Monoclinic SnPbSi4Ge6 from first principles

SnPbSi4Ge6 was derived from SnSi2Ge3 (Pmn21; itself made from Ge by substitution) by replacing 50% of the Sn by Pb in an ordered pattern.

Structure relaxed by r2SCAN in the program VASP. Also run on that structure: PBEsol (GPAW). Relaxed separately: PBE (VASP) and the machine-learned potential PET-OMAD-S.

Computing times, on virtual CPUs of a shared server
Method | k-points | One run
r2SCAN (VASP) | 7×3×5 | not given
r2SCAN (GPAW) | 7×3×5 | 2.6 min on 8 CPUs
PBE (VASP) | 7×3×5 | not given
PBEsol (GPAW) | 7×3×5 | 3 min on 2 CPUs
SCAN (VASP) | 7×3×5 | not given
PET-OMAD-S | n/a | under 1 s on 1 CPU
One run is the wall time to compute the 12-atom cell from scratch, at fixed geometry with those k-points, plus any analysis of its bands, orbitals and charges, which differs between methods.

The density of states is a broadened average over interpolated bands, and can be 20% or more from the value at the Fermi level itself. Spin-orbit coupling is left out of the properties listed below, though the crystal holds Pb.

Monoclinic, Pm (No. 6), with a = 5.777 Å, b = 4.075 Å, c = 12.196 Å, β = 90.0°
Si 1a (0.996, 0, 0.4168), 1b (0.496, 1/2, 0.5799), 1b (0.290, 1/2, 0.7457), 1a (0.778, 0, 0.2543)
Ge 1b (0.229, 1/2, 0.4275), 1a (0.727, 0, 0.5675), 1b (0.498, 1/2, 0.9164), 1a (0.738, 0, 0.9279), 1a (0.998, 0, 0.0870), 1b (0.239, 1/2, 0.0770)
Pb 1a (0.006, 0, 0.7464)
Sn 1b (0.506, 1/2, 0.2536)

At 0 K, PET-OMAD-S finds no imaginary vibration in a supercell of 48 atoms. In r2SCAN it is unstable against its elements.

Property | r2SCAN | PBE | PET-OMAD-S | PBEsol
Band gap (eV) | 0.17 | 0.00 | n/a | 0.00
Formation energy (eV/atom) | 0.099 | 0.107 | 0.101 | n/a
Volume per atom (Å³) | 23.93 | 24.80 | 23.84 | n/a
Bulk modulus (GPa) | n/a | n/a | 63 | n/a
Density of states within 0.4 eV of E_F (states/eV per atom) | n/a | 0.06 | n/a | 0.06

The tight-binding model GFN1-xTB has no result, as it failed a test of convergence.